Computed properties of Hg3ZnS2Te2 (Amm2)

Hg3ZnS2Te2 was built from Cd3ZnSe2Te2 (Amm2; itself made from CdTe by substitution) by replacing Cd by Hg, then replacing Se by S.

How was it computed?
Our DFT code relaxed the cell in r2SCAN, with our DFT code's soft PAW datasets, plane waves to 500 eV, Gaussian smearing of 0.02 eV. A copy was also relaxed with the hybrid HSE06 (our DFT code) and PBEsol (our DFT code).

Computing times, on virtual CPUs of a shared AMD EPYC server
Method | k-points | One run
r2SCAN (our DFT code) | 6×4×4 | 72 s on 1 CPU
PBEsol (our DFT code) | 6×4×4 | 44 s on 1 CPU
OFR2 (VASP) | 6×4×4 | not given
r2SCAN+D3(BJ)-ATM (our DFT code) | 6×4×4 | 92 s on 1 CPU
PBE0 (our DFT code) | 4×2×2 | 85 s on 1 CPU
HSE06 (our DFT code) | 4×2×2 | 73 s on 1 CPU
One run is the wall time to compute the 8-atom cell from scratch, at fixed geometry with those k-points, plus any analysis of its bands, orbitals and charges, which differs between methods. Semilocal runs correct the energies, forces and stresses of PBE0 (our DFT code) and HSE06 (our DFT code) for a coarse k-mesh, and a single run's time leaves them out.

Spin-orbit coupling is left out of the properties listed below, though the crystal holds Hg and Te. The formation energy's elemental references include the S8 molecule. The HSE06 k-mesh is coarse, which can put its gap about 0.1 eV off.

Where are the atoms?
The crystal is orthorhombic (Amm2). Its primitive cell in extended XYZ format, in Å:
8
Lattice="4.3028 0 0 0 4.3734 6.1161 0 -4.3734 6.1161" pbc="T T T"
Zn 2.151 0 12.056
S 0 0 4.557
S 0 0 10.861
Hg 0 2.233 3.241
Hg 0 -2.233 3.241
Hg 2.151 0 5.975
Te 2.151 2.283 7.557
Te 2.151 -2.283 7.557

Zn has 2 S at 2.46 and 2 Te at 2.64 Å; Hg has 2 S at 2.58 to 2.62 and 2 Te at 2.78 to 2.81 Å.

What does the calculation predict?
Property | r2SCAN | HSE06 | PBEsol
Band gap (eV) | 0.00 | 0.36 | 0.00
Formation energy (eV/atom) | −0.294 | −0.339 | −0.227
Volume per atom (Å³) | 28.77 | 28.74 | 28.03
Bulk modulus (GPa) | n/a | n/a | 51
Harmonic-mean electron mass (m_e) | n/a | 0.044 | n/a
Harmonic-mean hole mass (m_e) | n/a | 0.10 | n/a

It has no band gap in r2SCAN.

What is known of its stability?
At 0 K, r2SCAN finds no imaginary vibration at the zone centre.